Relaxed structures: SrCu2O2

In SrCu2O2, every Cu atom was replaced by Li, Ag or Au. Each began in the structure of SrCu2O2, and the atoms and the lattice relaxed within its symmetry.

SrCu2O2 (I41/amd), relaxed in LDA+U (our DFT code):
{"group": "I4_1/amd", "origin": 2, "cell": {"a": 5.269, "c": 9.809}, "sites": [["Cu", "8c", 0, 0, 0], ["O", "8e", 0, 0.25, 0.1301], ["Sr", "4b", 0, 0.25, 0.375]]}

SrCu2O2 (I41/amd), relaxed in BEEF-vdW (VASP):
{"group": "I4_1/amd", "origin": 2, "cell": {"a": 5.593, "c": 9.945}, "sites": [["Cu", "8c", 0, 0, 0], ["O", "8e", 0, 0.25, 0.1258], ["Sr", "4b", 0, 0.25, 0.375]]}

SrLi2O2 (I41/amd), unstable to distortion according to a learned potential, relaxed in HSE06 (our DFT code):
{"group": "I4_1/amd", "origin": 2, "cell": {"a": 5.219, "c": 9.944}, "sites": [["Li", "8c", 0, 0, 0], ["O", "8e", 0, 0.25, 0.1245], ["Sr", "4b", 0, 0.25, 0.375]]}

SrLi2O2 (I41/amd), unstable to distortion according to a learned potential, relaxed in PBEsol (VASP):
{"group": "I4_1/amd", "origin": 2, "cell": {"a": 5.184, "c": 10.005}, "sites": [["Li", "8c", 0, 0, 0], ["O", "8e", 0, 0.25, 0.127], ["Sr", "4b", 0, 0.25, 0.375]]}

SrLi2O2 (I41/amd), unstable to distortion according to a learned potential, relaxed in r2SCAN (our DFT code):
{"group": "I4_1/amd", "origin": 2, "cell": {"a": 5.216, "c": 9.991}, "sites": [["Li", "8c", 0, 0, 0], ["O", "8e", 0, 0.25, 0.1252], ["Sr", "4b", 0, 0.25, 0.375]]}

SrLi2O2 (I41/amd), unstable to distortion according to a learned potential, relaxed in LDA+U (our DFT code):
{"group": "I4_1/amd", "origin": 2, "cell": {"a": 5.101, "c": 9.863}, "sites": [["Li", "8c", 0, 0, 0], ["O", "8e", 0, 0.25, 0.1267], ["Sr", "4b", 0, 0.25, 0.375]]}

SrLi2O2 (I41/amd), unstable to distortion according to a learned potential, relaxed in BEEF-vdW (VASP):
{"group": "I4_1/amd", "origin": 2, "cell": {"a": 5.311, "c": 10.045}, "sites": [["Li", "8c", 0, 0, 0], ["O", "8e", 0, 0.25, 0.1233], ["Sr", "4b", 0, 0.25, 0.375]]}

SrLi2O2 (I41/amd), unstable to distortion according to a learned potential, relaxed in r2SCAN+D4 (our DFT code):
{"group": "I4_1/amd", "origin": 2, "cell": {"a": 5.201, "c": 9.979}, "sites": [["Li", "8c", 0, 0, 0], ["O", "8e", 0, 0.25, 0.1253], ["Sr", "4b", 0, 0.25, 0.375]]}

SrAg2O2 (I41/amd), unstable to distortion according to a learned potential, relaxed in HSE06 (our DFT code):
{"group": "I4_1/amd", "origin": 2, "cell": {"a": 5.697, "c": 10.485}, "sites": [["Ag", "8c", 0, 0, 0], ["O", "8e", 0, 0.25, 0.145], ["Sr", "4b", 0, 0.25, 0.375]]}

SrAg2O2 (I41/amd), unstable to distortion according to a learned potential, relaxed in LDA+U (our DFT code):
{"group": "I4_1/amd", "origin": 2, "cell": {"a": 5.487, "c": 10.375}, "sites": [["Ag", "8c", 0, 0, 0], ["O", "8e", 0, 0.25, 0.1462], ["Sr", "4b", 0, 0.25, 0.375]]}

SrAg2O2 (I41/amd), unstable to distortion according to a learned potential, relaxed in BEEF-vdW (VASP):
{"group": "I4_1/amd", "origin": 2, "cell": {"a": 5.778, "c": 10.7}, "sites": [["Ag", "8c", 0, 0, 0], ["O", "8e", 0, 0.25, 0.1464], ["Sr", "4b", 0, 0.25, 0.375]]}

SrAg2O2 (I41/amd), unstable to distortion according to a learned potential, relaxed in r2SCAN+D4 (our DFT code):
{"group": "I4_1/amd", "origin": 2, "cell": {"a": 5.572, "c": 10.589}, "sites": [["Ag", "8c", 0, 0, 0], ["O", "8e", 0, 0.25, 0.1471], ["Sr", "4b", 0, 0.25, 0.375]]}

SrAu2O2 (I41/amd), unstable to distortion according to a learned potential, relaxed in PBEsol (VASP):
{"group": "I4_1/amd", "origin": 2, "cell": {"a": 5.768, "c": 10.272}, "sites": [["Au", "8c", 0, 0, 0], ["O", "8e", 0, 0.25, 0.1393], ["Sr", "4b", 0, 0.25, 0.375]]}

SrAu2O2 (I41/amd), unstable to distortion according to a learned potential, relaxed in LDA+U (our DFT code):
{"group": "I4_1/amd", "origin": 2, "cell": {"a": 5.672, "c": 10.176}, "sites": [["Au", "8c", 0, 0, 0], ["O", "8e", 0, 0.25, 0.1404], ["Sr", "4b", 0, 0.25, 0.375]]}

SrAu2O2 (I41/amd), unstable to distortion according to a learned potential, relaxed in BEEF-vdW (VASP):
{"group": "I4_1/amd", "origin": 2, "cell": {"a": 5.989, "c": 10.406}, "sites": [["Au", "8c", 0, 0, 0], ["O", "8e", 0, 0.25, 0.1385], ["Sr", "4b", 0, 0.25, 0.375]]}

SrAu2O2 (I41/amd), unstable to distortion according to a learned potential, relaxed in r2SCAN+D4 (our DFT code):
{"group": "I4_1/amd", "origin": 2, "cell": {"a": 5.785, "c": 10.321}, "sites": [["Au", "8c", 0, 0, 0], ["O", "8e", 0, 0.25, 0.1395], ["Sr", "4b", 0, 0.25, 0.375]]}
